Crystal record: Ba2IrAgC (P4/mmm)

The starting structure is a calculated one from the Alexandria database (agm001610569).

Structure relaxed by r2SCAN in our DFT code. Relaxed separately: PBEsol (our DFT code).

Computing times, on virtual CPUs of a shared AMD EPYC server
Method | k-points | One run
r2SCAN (our DFT code) | 6×6×9 | 77 s on 1 CPU
r2SCAN (VASP) | 6×6×9 | not given
PBEsol (our DFT code) | 6×6×9 | 51 s on 1 CPU
rSCAN (VASP) | 6×6×9 | not given
HSE06 (our DFT code) | 5×5×7 | 66 s on 2 CPUs
One run is the wall time to compute the 5-atom cell from scratch, at fixed geometry with those k-points, plus any analysis of its bands, orbitals and charges, which differs between methods.

The formation energy's elemental references include diamond-cubic C. The plasma energy is the unscreened one, from the bands' slopes on the Fermi surface, which was sampled on a fine grid of its own, and not on the k-mesh. It is not the plasmon's energy, which is shifted by transitions between bands. Among metals that have been measured, Drude fits to optical data mostly come within 10% of such values for simple and noble metals. They are up to about 40% lower for transition metals and their compounds, and lower still for strongly correlated ones. The mean over directions is a root mean square, and can be far from the value in any one direction: here the values in the basal plane and along c differ by a factor of up to 2.4. Spin-orbit coupling can matter with Ir: in tests on metals with 5d elements, it lowered the plasma energy by 5% typically and 17% at most. The product ρλ of resistivity and mean free path follows from the Fermi surface alone, which was sampled on a fine grid of its own, and not on the k-mesh. It assumes one mean free path λ for all electrons, and gives neither ρ nor λ by itself. The smaller it is, the less resistivity a thin film's or wire's surfaces add. As a guide to real films it is rough: among metals that have been measured, fits to resistivity against thickness match it for some, and are larger for most, at times tenfold. The mean over directions is a harmonic one, and can be far from the value in any one direction: here the values in the basal plane and along c differ by a factor of up to 4.3. Spin-orbit coupling can matter with Ir: in tests on W and Pt, it raised ρλ by 10 to 25%.

Method | Formation energy (eV/atom) | Volume per atom (Å³) | Drude plasma energy (mean over directions), in eV | Resistivity times mean free path, ρλ (mean over directions), in 10⁻¹⁶ Ω m²
r2SCAN | −0.249 | 26.67 | 3.88 | 19.4
PBEsol | −0.117 | 25.58 | 4.01 | 18.2

It has no band gap in r2SCAN. It has none in HSE06 either.

At 0 K, PBEsol finds an imaginary vibration in a supercell of 80 atoms, which may only come from too few k-points.

The crystal is tetragonal, P4/mmm (No. 123), with a = 5.878 Å, c = 3.859 Å. Its sites are C 1b (0, 0, 1/2); Ag 1c (1/2, 1/2, 0); Ba 2e (0, 1/2, 1/2); Ir 1a (0, 0, 0).